Computed properties of SnPb2SiO8 (C2/m)

SnPb2SiO8 was built from SnGe2SiO8 (C2/m; itself made from GeO2 by substitution) by replacing Ge by Pb.

We optimised the atoms and lattice with plane-wave r2SCAN in our DFT code, keeping the symmetry. For comparison we relaxed it with the hybrid HSE06 (our DFT code).

Computing times, on virtual CPUs of a shared AMD EPYC server
Method | k-points | One run
r2SCAN (our DFT code) | 6×6×6 | 76 s on 1 CPU
mBJ (VASP) | 6×6×6 | not given
MS-PBEl (VASP) | 6×6×6 | not given
B3LYP (our DFT code) | 4×4×4 | 50 s on 2 CPUs
HSE06 (our DFT code) | 4×4×4 | 49 s on 2 CPUs
One run is the wall time to compute the 12-atom cell from scratch, at fixed geometry with those k-points, plus any analysis of its bands, orbitals and charges, which differs between methods. Semilocal runs correct the energies, forces and stresses of B3LYP (our DFT code) and HSE06 (our DFT code) for a coarse k-mesh, and a single run's time leaves them out.

Spin-orbit coupling is left out of the properties listed below, though the crystal holds Pb. For the thermal conductivity, force constants were fitted to randomly displaced supercells, with k-meshes of their own, for the phonons' Boltzmann equation with three-phonon, four-phonon and isotope scattering. The crystal is perfect, ordered and at its 0 K volume, and conduction and scattering by electrons are left out. With r2SCAN or PBEsol, half of about 90 measured crystals came within a fifth and nine in ten within a factor of 2, not counting the softest and most anharmonic, for which no value is given. Heat that tunnels between modes is added, by Wigner's formula. A random alloy can conduct several times less than an ordered one, and tens of times less if its masses differ widely. A learned potential lacks long-range dipole forces, and is typically 10 to 25% from DFT. The HSE06 k-mesh is coarse, which can put its gap about 0.05 eV off.

Property | Method and value
Band gap (eV) | r2SCAN gives 0.37, HSE06 gives 1.58
Formation energy (eV/atom) | r2SCAN gives −1.548, HSE06 gives −1.360
Volume per atom (Å³) | r2SCAN gives 11.80, HSE06 gives 11.67
Mean lattice thermal conductivity at 300 K (W/(m K)) | r2SCAN gives 10.8

In r2SCAN the gap is direct; the valence edge is mainly O p; the conduction edge is mainly Pb s and O s. The machine-learned potential PET-OMat-S disagrees on the mean lattice thermal conductivity at 300 K, giving 7.7 W/(m K).

At 0 K, r2SCAN finds no imaginary vibration at the zone centre.

{"space_group": "C2/m (No. 12)", "abc_angstrom": [9.337, 6.306, 4.81], "angles": [90, 90.44, 90], "sites": [["O", "8j", 0.0909, 0.2201, 0.3298], ["O", "4i", 0.144, 0, 0.767], ["O", "4i", 0.3694, 0, 0.1705], ["Si", "2c", 0, 0, 0.5], ["Pb", "4e", 0.25, 0.25, 0], ["Sn", "2d", 0, 0.5, 0.5]]}